In2Al10AsP7Sb4 (Cm)

This crystal was modelled from GaAl5As4Sb2 (P3m1; itself made from AlAs by substitution) by replacing 87.5% of the As by P in an ordered pattern, then replacing Ga by In.

We optimised the atoms and lattice with plane-wave r2SCAN in VASP, keeping the symmetry. We then ran the hybrid HSE06 (VASP) on the result.

Computing times, on virtual CPUs of a shared Intel Xeon server
Method | k-points | One run
r2SCAN (VASP) | 5×3×5 | 5.7 min on 8 CPUs
SCAN (VASP) | 5×3×5 | 31 min on 4 CPUs
SCAN0 (VASP) | 3×2×3 | 14 min on 16 CPUs
HSE06 (VASP) | 3×2×3 | 9.6 min on 16 CPUs
One run is the wall time to compute the 24-atom cell from scratch, at fixed geometry with those k-points, plus any analysis of its bands, orbitals and charges, which differs between methods.

Spin-orbit coupling is left out of the properties listed below, though the crystal holds Sb. The formation energy's elemental references include orthorhombic P.

The crystal is monoclinic (Cm). Its primitive cell in extended XYZ format, in Å:
24
Lattice="0 -3.5427 -2.0454 -0.0003 -3.5337 6.1205 -20.2356 -0.005 -4.0822" pbc="T T T"
Al -19.941 -2.364 -4.087
Al -19.935 -2.363 0.003
Al -13.364 -5.9 2.038
Al -13.425 -2.36 -0.004
Al -10.218 -3.56 2.076
Al -10.204 -3.519 -2.086
Al -7.12 -5.899 2.037
Al -7.142 -2.362 0.001
Al -3.404 -3.536 2.034
Al -3.419 -3.544 -2.044
In -16.654 -3.541 2.042
In -16.672 -3.539 -2.051
P -17.581 -2.361 -4.092
P -17.573 -2.361 -0.001
P -14.082 -3.543 2.046
P -14.104 -3.54 -2.049
P -10.967 -5.898 2.033
P -7.832 -3.545 2.049
P -7.821 -3.54 -2.05
As -10.967 -2.359 -0.005
Sb -4.455 -5.895 2.029
Sb -4.471 -2.36 -0.003
Sb -0.752 -3.54 2.041
Sb -0.765 -3.545 -2.042

At 0 K, the machine-learned potential SevenNet-0 finds no imaginary vibration in a supercell of 48 atoms.

Property | Method and value
Band gap (eV) | r2SCAN gives 0.50, HSE06 gives 0.77
Formation energy (eV/atom) | r2SCAN gives −0.433
Volume per atom (Å³) | r2SCAN gives 24.38
Harmonic-mean electron mass (m_e) | r2SCAN gives 0.246

In r2SCAN the gap is direct; the valence edge is mainly Sb p; the conduction edge is mainly Al s and P s. SCAN0 typically makes a semiconductor's gap 0.7 eV too wide. The hybrid SCAN0 in the program VASP disagrees on the band gap, giving 1.61 eV. PBEsol in the program VASP disagrees on the band gap, giving 0.04 eV. LMBJ in the program VASP has no result, as it failed a test of convergence.